KMnTiF7 (Cmcm)

The starting structure is that of RbMnZrF7 (Cmcm), with Zr replaced by Ti, and Rb replaced by K.

Method
VASP relaxed the atoms and the lattice in PBE+U, with PBE PAW potentials (F, K_sv, Ti_pv, Mn_pv), a 520 eV cutoff, Gaussian smearing of 0.05 eV, U = 3.9 eV on Mn d and 4×4×3 k-points along the computed cell's own vectors. r2SCAN was run once at that geometry, with no U, from the same starting spins. The spins are collinear and spin–orbit coupling is left out, so no moment has an orbital part. An atom's moment is the part within a sphere round it, so the atoms' moments needn't add up to the cell's. In a test, such moments on V to Ni lay typically 0.2 to 0.4 μB from measured ordered moments. In a test, a search of spin orders like the one below ended with antiparallel spins for three in four known antiferromagnets, and with parallel ones for seven in eight ferromagnets.

Computing times, on virtual CPUs of a shared server
Method | k-points | Work | Runs | Total CPU time
PBE+U (VASP) | 4×4×3 | 1 cell of 20 atoms, relaxed | 3 | 56 min
r2SCAN (VASP) | 4×4×3 | 1 cell of 20 atoms, fixed geometry | 1 | 61 min
A total includes any relaxation, mostly from another method's geometry, and further runs for band edges, spin states, other properties or references, whose cells and meshes can differ.

The PBE+U formation energy is against the pure elements, each relaxed by the same method but with no U on Mn. It includes the fitted corrections of Wang et al. (2021) that the Materials Project uses: −0.462 eV for each F and −1.668 eV for each Mn. In a test on known compounds, such values lay typically 0.05 eV per atom from measured enthalpies, and over 0.18 in one case of ten. It doesn't show whether the crystal is stable against other compounds.

Results
Property | Method and value
Net spin moment of the 20-atom cell | PBE+U gives 10.00 μB, r2SCAN gives 10.00 μB
Formation energy | PBE+U gives −3.406 eV/atom
Volume | PBE+U gives 14.23 Å³ per atom

In PBE+U the state given has parallel spins, and a gap at the computed k-points. Its spins started with sizes of 0.6 μB on Ti and 5 μB on Mn. The crystal was first relaxed from a start with parallel spins, and one other pattern of signs was then tried at that geometry. The first state is the one given. The other had antiparallel spins that cancel, and lay within 1 meV per atom of Mn of it, above or below. So small a difference leaves the true order open. The relaxation kept the symmetry of the atoms and their starting spins. Any distortions of under 0.02 Å were then averaged out.

Structure
The crystal is orthorhombic (Cmcm). Its 20-atom cell in extended XYZ format, in Å:
20
Lattice="3.2742 -5.3584 0 3.2742 5.3584 0 0 0 8.1084" pbc="T T T"
F 4.621 -1.521 6.081
F 1.927 1.521 2.027
F 2.113 1.633 6.081
F 3.274 -3.216 3.918
F 1.927 -1.521 6.081
F 3.274 -3.216 0.136
F 3.274 3.216 7.973
F 4.435 -1.633 2.027
F 4.621 1.521 2.027
F 3.274 -5.224 2.027
F 3.274 5.224 6.081
F 3.274 3.216 4.19
F 4.435 1.633 6.081
F 2.113 -1.633 2.027
K 3.274 0 4.054
K 3.274 0 0
Ti 3.274 -3.293 2.027
Ti 3.274 3.293 6.081
Mn 3.274 3.316 2.027
Mn 3.274 -3.316 6.081

Spin moments in μB, in the same order of atoms:
PBE+U: 0.01 0.01 0.01 0.01 0.01 0.01 0.01 0.01 0.01 0.01 0.01 0.01 0.01 0.01 0.00 0.00 0.06 0.06 4.67 4.67
r2SCAN: 0.02 0.02 0.02 0.02 0.02 0.02 0.02 0.02 0.02 0.02 0.02 0.02 0.02 0.02 0.00 0.00 0.08 0.08 4.61 4.61